Relaxed structures: Hf2Zr2NbS10

One point defect at a time was put into Hf2Zr2NbS10: S vacancy (site 8 of 10); Zr vacancy (site 1 of 2); Hf vacancy (site 2 of 2). The perfect cell has 45 atoms. Its lattice was held, and the atoms relaxed.

Hf2Zr2NbS10 (P3m1), relaxed in r2SCAN+D3(BJ):
{"group": "P3m1", "cell": {"a": 3.599, "c": 29.267}, "sites": [["Hf", "1a", 0, 0, 0.3993], ["Hf", "1a", 0, 0, 0.8019], ["Nb", "1a", 0, 0, 0], ["S", "1b", "1/3", "2/3", 0.0488], ["S", "1b", "1/3", "2/3", 0.2484], ["S", "1b", "1/3", "2/3", 0.4488], ["S", "1b", "1/3", "2/3", 0.6511], ["S", "1b", "1/3", "2/3", 0.8514], ["S", "1c", "2/3", "1/3", 0.1477], ["S", "1c", "2/3", "1/3", 0.3497], ["S", "1c", "2/3", "1/3", 0.5504], ["S", "1c", "2/3", "1/3", 0.7524], ["S", "1c", "2/3", "1/3", 0.9513], ["Zr", "1a", 0, 0, 0.1981], ["Zr", "1a", 0, 0, 0.6007]]}

Hf2Zr2NbS10 (P3m1), relaxed in rVV10:
{"group": "P3m1", "cell": {"a": 3.636, "c": 29.227}, "sites": [["Hf", "1a", 0, 0, 0.3994], ["Hf", "1a", 0, 0, 0.8017], ["Nb", "1a", 0, 0, 0], ["S", "1b", "1/3", "2/3", 0.0495], ["S", "1b", "1/3", "2/3", 0.2493], ["S", "1b", "1/3", "2/3", 0.4497], ["S", "1b", "1/3", "2/3", 0.6516], ["S", "1b", "1/3", "2/3", 0.852], ["S", "1c", "2/3", "1/3", 0.1473], ["S", "1c", "2/3", "1/3", 0.3492], ["S", "1c", "2/3", "1/3", 0.5496], ["S", "1c", "2/3", "1/3", 0.7514], ["S", "1c", "2/3", "1/3", 0.9504], ["Zr", "1a", 0, 0, 0.1983], ["Zr", "1a", 0, 0, 0.6006]]}

A neutral S vacancy (site 8 of 10) in Hf2Zr2NbS10 (P3m1), 45-atom cell, relaxed in r2SCAN+D3(BJ):
{"group": "P31m", "cell": {"a": 6.233, "c": 29.267}, "sites": [["Hf", "3c", 0, 0.3334, 0.1978], ["Hf", "3c", 0, 0.3335, 0.6008], ["Nb", "3c", 0, 0.3329, 0.9998], ["S", "1a", 0, 0, 0.1485], ["S", "1a", 0, 0, 0.5512], ["S", "1a", 0, 0, 0.7514], ["S", "1a", 0, 0, 0.951], ["S", "2b", "1/3", "2/3", 0.1485], ["S", "2b", "1/3", "2/3", 0.3473], ["S", "2b", "1/3", "2/3", 0.551], ["S", "2b", "1/3", "2/3", 0.7514], ["S", "2b", "1/3", "2/3", 0.9511], ["S", "3c", 0, 0.6666, 0.0486], ["S", "3c", 0, 0.6667, 0.8522], ["S", "3c", 0, 0.6667, 0.6501], ["S", "3c", 0, 0.6672, 0.2476], ["S", "3c", 0, 0.6967, 0.4493], ["Zr", "3c", 0, "1/3", 0.8019], ["Zr", "3c", 0, 0.3816, 0.4023]]}

A neutral S vacancy (site 8 of 10) in Hf2Zr2NbS10 (P3m1), 45-atom cell, relaxed in rVV10:
{"group": "P31m", "cell": {"a": 6.297, "c": 29.227}, "sites": [["Hf", "3c", 0, 0.3334, 0.198], ["Hf", "3c", 0, 0.3336, 0.6007], ["Nb", "3c", 0, 0.3332, 0.9999], ["S", "1a", 0, 0, 0.1479], ["S", "1a", 0, 0, 0.5504], ["S", "1a", 0, 0, 0.7506], ["S", "1a", 0, 0, 0.9503], ["S", "2b", "1/3", "2/3", 0.148], ["S", "2b", "1/3", "2/3", 0.3464], ["S", "2b", "1/3", "2/3", 0.5501], ["S", "2b", "1/3", "2/3", 0.7506], ["S", "2b", "1/3", "2/3", 0.9503], ["S", "3c", 0, 0.6667, 0.0495], ["S", "3c", 0, "2/3", 0.8527], ["S", "3c", 0, 0.6667, 0.6508], ["S", "3c", 0, 0.6673, 0.2486], ["S", "3c", 0, 0.6964, 0.4498], ["Zr", "3c", 0, 0.3333, 0.8017], ["Zr", "3c", 0, 0.3817, 0.4021]]}

A neutral Zr vacancy (site 1 of 2) in Hf2Zr2NbS10 (P3m1), 45-atom cell, relaxed in r2SCAN+D3(BJ):
44
Lattice="5.3981 3.1166 0 0 -6.2331 0 0 0 -29.2675" pbc="T T T"
Nb 2.058 -3.517 -29.259
Nb 0.097 -0.129 -29.242
S 0.102 -4.249 -27.923
S 1.92 -1.158 -27.905
S 3.786 1.998 -27.698
S 1.784 -5.148 -24.995
S 3.515 -2.202 -24.953
S 4.72 2.683 -23.785
Zr 1.673 -3.266 -23.4
Zr 3.281 -0.087 -23.432
S 3.586 -4.052 -22.067
S 1.629 -1.081 -22.094
S 5.209 -0.818 -22.087
S 1.827 -5.121 -19.096
S 0.022 -2.009 -19.081
S 3.619 -2.005 -19.085
Hf 0.021 -6.163 -17.644
Hf 1.822 -3.044 -17.634
Hf 3.623 0.07 -17.633
S 0.025 -4.089 -16.187
S 3.623 -4.085 -16.186
S 1.82 -0.966 -16.187
S 0.023 -2.092 -13.195
S 3.622 -2.092 -13.195
S 1.822 1.025 -13.195
Zr 1.822 -3.132 -11.721
Zr 0.023 -0.015 -11.721
Zr 3.622 -0.015 -11.721
S 0.023 -4.172 -10.246
S 1.822 -1.055 -10.246
S 3.622 2.061 -10.246
S 0.011 -2.175 -7.256
S 3.61 -2.175 -7.256
S 1.81 0.941 -7.256
Hf 1.811 -3.215 -5.807
Hf 0.011 -0.098 -5.807
Hf 3.61 -0.098 -5.807
S 0.01 -4.254 -4.356
S 1.81 -1.14 -4.357
S 3.61 1.979 -4.355
S 1.782 0.861 -1.536
S 0.07 -2.221 -1.332
S 3.655 -2.202 -1.32
Nb 3.531 0.16 0.001

A neutral Zr vacancy (site 1 of 2) in Hf2Zr2NbS10 (P3m1), 45-atom cell, relaxed in rVV10:
44
Lattice="5.4537 3.1487 0 0 -6.2974 0 0 0 -29.2265" pbc="T T T"
Nb 2.011 -3.483 -29.217
Nb 0.157 -0.284 -29.19
Nb 3.573 0.119 -29.219
S 0.061 -4.293 -27.893
S 1.921 -1.154 -27.749
S 3.773 2.027 -27.667
S 1.798 -5.202 -24.978
S 3.55 -2.221 -24.945
S 4.819 2.72 -23.729
Zr 1.698 -3.301 -23.368
Zr 3.319 -0.098 -23.408
S 3.611 -4.109 -22.01
S 1.642 -1.085 -22.047
S 5.266 -0.814 -22.038
S 1.852 -5.171 -19.096
S 0.027 -2.029 -19.077
S 3.661 -2.023 -19.083
Hf 0.025 -6.225 -17.624
Hf 1.846 -3.073 -17.611
Hf 3.665 0.072 -17.61
S 0.031 -4.13 -16.145
S 3.665 -4.124 -16.145
S 1.844 -0.973 -16.145
S 0.028 -2.113 -13.198
S 3.663 -2.113 -13.198
S 1.845 1.036 -13.198
Zr 1.845 -3.163 -11.707
Zr 0.027 -0.015 -11.707
Zr 3.663 -0.015 -11.707
S 0.027 -4.214 -10.216
S 1.845 -1.065 -10.216
S 3.663 2.084 -10.216
S 0.018 -2.194 -7.272
S 3.654 -2.194 -7.272
S 1.836 0.954 -7.272
Hf 1.836 -3.245 -5.803
Hf 0.018 -0.096 -5.803
Hf 3.654 -0.095 -5.802
S 0.017 -4.295 -4.331
S 1.837 -1.148 -4.333
S 3.654 2.004 -4.331
S 1.786 0.887 -1.513
S 0.029 -2.238 -1.431
S 3.677 -2.21 -1.3

A neutral Hf vacancy (site 2 of 2) in Hf2Zr2NbS10 (P3m1), 45-atom cell, relaxed in r2SCAN+D3(BJ):
44
Lattice="5.3981 3.1166 0 0 -6.2331 0 0 0 -29.2675" pbc="T T T"
S 5.274 -1.286 -27.938
S 3.464 1.855 -27.938
S 1.738 -1.227 -27.723
S 3.6 -2.141 -24.953
S 1.799 0.977 -24.954
S 5.395 0.975 -24.952
Zr 1.799 -3.179 -23.48
Zr 0 -0.062 -23.479
Zr 3.598 -0.063 -23.477
S 0.002 -4.215 -22.006
S 1.801 -1.099 -22.005
S 3.601 2.018 -22.006
S 1.888 -5.123 -19.037
S 0.088 -2.007 -19.037
S 3.687 -2.007 -19.037
Hf 0.089 -6.161 -17.588
Hf 1.889 -3.044 -17.588
Hf 3.688 0.072 -17.588
S 0.091 -4.082 -16.139
S 3.689 -4.082 -16.139
S 1.89 -0.965 -16.139
S 1.979 -4.994 -13.168
S 0.185 -1.876 -13.169
S 3.783 -1.879 -13.169
Zr 0.185 -6.031 -11.689
Zr 1.983 -2.914 -11.697
Zr 3.782 0.202 -11.702
S 3.789 -3.952 -10.228
S 0.177 -3.948 -10.219
S 1.986 -0.841 -10.216
S 2.068 -4.731 -7.511
S 0.178 -1.675 -6.808
S 4.067 -2.039 -6.533
Hf 3.291 0.232 -5.876
Hf 1.822 -3.214 -5.681
S 1.053 -0.939 -5.016
S 4.94 -1.298 -4.74
S 3.054 1.755 -4.047
S 5.153 0.712 -1.572
S 3.424 -2.349 -1.345
S 1.609 0.78 -1.329
Nb 1.488 -3.083 -0.005
Nb 0.002 -0.542 -0.014
Nb 3.444 -0.255 -0.003

A neutral Hf vacancy (site 2 of 2) in Hf2Zr2NbS10 (P3m1), 45-atom cell, relaxed in rVV10:
44
Lattice="5.4537 3.1487 0 0 -6.2974 0 0 0 -29.2265" pbc="T T T"
Nb 3.547 -0.308 -29.178
S 3.455 1.935 -27.923
S 5.317 -1.214 -27.812
S 1.701 -1.167 -27.689
S 3.617 -2.142 -24.929
S 1.8 1.009 -24.931
S 5.432 1.008 -24.929
Zr 1.799 -3.19 -23.44
Zr 3.616 -0.041 -23.438
Zr 5.435 3.108 -23.438
S 1.801 -1.089 -21.949
S 5.437 -1.088 -21.949
S 3.619 2.06 -21.949
S 1.901 -5.175 -19.027
S 0.083 -2.027 -19.027
S 3.719 -2.027 -19.027
Hf 0.084 -6.224 -17.558
Hf 1.902 -3.075 -17.558
Hf 3.72 0.074 -17.558
S 0.086 -4.123 -16.089
S 3.722 -4.123 -16.088
S 1.904 -0.975 -16.089
S 1.998 -5.066 -13.164
S 0.186 -1.914 -13.165
S 3.822 -1.918 -13.164
Zr 0.187 -6.113 -11.666
Zr 2.003 -2.964 -11.678
Zr 3.82 0.184 -11.681
S 0.179 -4.008 -10.179
S 3.827 -4.012 -10.191
S 2.006 -0.872 -10.179
S 2.126 -4.874 -7.53
S 0.218 -1.755 -6.814
S 4.148 -2.125 -6.577
Hf 3.369 0.162 -5.864
Hf 1.892 -3.316 -5.698
S 1.114 -1.027 -4.98
S 5.044 -1.396 -4.741
S 3.127 1.717 -4.027
S 5.189 0.78 -1.572
S 3.427 -2.297 -1.455
S 1.601 0.87 -1.314
Nb 5.408 2.716 -0.056
Nb 1.543 -3.052 -0.043
